Relaxed structures: GaMoO4F

In GaMoO4F, a fraction x of the Mo atoms was replaced by W. Every composition used one cell of 14 atoms with 2 of these sites, and the atoms and the lattice relaxed.

Ga2MoWO8F2 (P-4m2), relaxed in PBEsol:
{"group": "P-4m2", "cell": {"a": 6.783, "c": 3.998}, "sites": [["F", "2g", 0, 0.5, 0.2515], ["Ga", "2g", 0, 0.5, 0.7389], ["Mo", "1b", 0.5, 0.5, 0], ["O", "4j", 0, 0.216, 0.7494], ["O", "4k", 0.285, 0.5, 0.7525], ["W", "1a", 0, 0, 0]]}

Ga2MoWO8F2 (P-4m2), relaxed in r2SCAN:
{"group": "P-4m2", "cell": {"a": 6.776, "c": 3.986}, "sites": [["F", "2g", 0, 0.5, 0.2518], ["Ga", "2g", 0, 0.5, 0.7389], ["Mo", "1b", 0.5, 0.5, 0], ["O", "4j", 0, 0.2163, 0.7501], ["O", "4k", 0.2846, 0.5, 0.7526], ["W", "1a", 0, 0, 0]]}

GaWO4F (P4/nmm), relaxed in PBEsol:
{"group": "P4/nmm", "origin": 2, "cell": {"a": 6.786, "c": 4.007}, "sites": [["F", "2c", 0.25, 0.25, 0.2501], ["Ga", "2c", 0.25, 0.25, 0.7357], ["O", "8i", 0.034, 0.75, 0.25], ["W", "2a", 0.25, 0.75, 0]]}

GaWO4F (P4/nmm), relaxed in r2SCAN:
{"group": "P4/nmm", "origin": 2, "cell": {"a": 6.778, "c": 3.995}, "sites": [["F", "2c", 0.25, 0.25, 0.2504], ["Ga", "2c", 0.25, 0.25, 0.7359], ["O", "8i", 0.0338, 0.75, 0.2495], ["W", "2a", 0.25, 0.75, 0]]}
